Relaxed structures: IrCo6Ni5

In IrCo6Ni5, every Ni atom was replaced by Ti, Ag or Pt. Each began in the structure of IrCo6Ni5, and the atoms and the lattice relaxed within its symmetry.

IrCo6Ti5 (Cmmm), unstable to distortion according to a learned potential, relaxed in PBEsol:
{"group": "Cmmm", "cell": {"a": 4.0, "b": 12.025, "c": 6.205}, "sites": [["Co", "4k", 0, 0, 0.2136], ["Co", "8n", 0, 0.328, 0.2511], ["Ir", "2c", 0, 0.5, 0.5], ["Ti", "2b", 0, 0.5, 0], ["Ti", "4i", 0, 0.169, 0], ["Ti", "4j", 0, 0.149, 0.5]]}

IrCo6Ag5 (Cmmm), spin-polarized, unstable to distortion according to a learned potential, relaxed in PBEsol:
{"group": "Cmmm", "cell": {"a": 3.799, "b": 11.33, "c": 7.503}, "sites": [["Ag", "2b", 0, 0.5, 0], ["Ag", "4i", 0, 0.1671, 0], ["Ag", "4j", 0, 0.1677, 0.5], ["Co", "4k", 0, 0, 0.2611], ["Co", "8n", 0, 0.3402, 0.2555], ["Ir", "2c", 0, 0.5, 0.5]]}

IrCo6Pt5 (Cmmm), spin-polarized, relaxed in PBEsol:
{"group": "Cmmm", "cell": {"a": 3.757, "b": 11.274, "c": 7.289}, "sites": [["Co", "4k", 0, 0, 0.2517], ["Co", "8n", 0, 0.3345, 0.2517], ["Ir", "2c", 0, 0.5, 0.5], ["Pt", "2b", 0, 0.5, 0], ["Pt", "4i", 0, 0.1668, 0], ["Pt", "4j", 0, 0.1654, 0.5]]}

IrCo6Ti5 (Cmmm), held on the lattice of IrCo6Ni5, relaxed in r2SCAN:
{"group": "Cmmm", "cell": {"a": 3.563, "b": 10.283, "c": 7.232}, "sites": [["Co", "4k", 0, 0, 0.2473], ["Co", "8n", 0, 0.3345, 0.249], ["Ir", "2c", 0, 0.5, 0.5], ["Ti", "2b", 0, 0.5, 0], ["Ti", "4i", 0, 0.166, 0], ["Ti", "4j", 0, 0.1608, 0.5]]}

IrCo6Ti5 (Cmmm), held on the lattice of IrCo6Ni5, relaxed in PBEsol:
{"group": "Cmmm", "cell": {"a": 3.492, "b": 10.427, "c": 7.099}, "sites": [["Co", "4k", 0, 0, 0.2465], ["Co", "8n", 0, 0.3339, 0.2502], ["Ir", "2c", 0, 0.5, 0.5], ["Ti", "2b", 0, 0.5, 0], ["Ti", "4i", 0, 0.1662, 0], ["Ti", "4j", 0, 0.1609, 0.5]]}
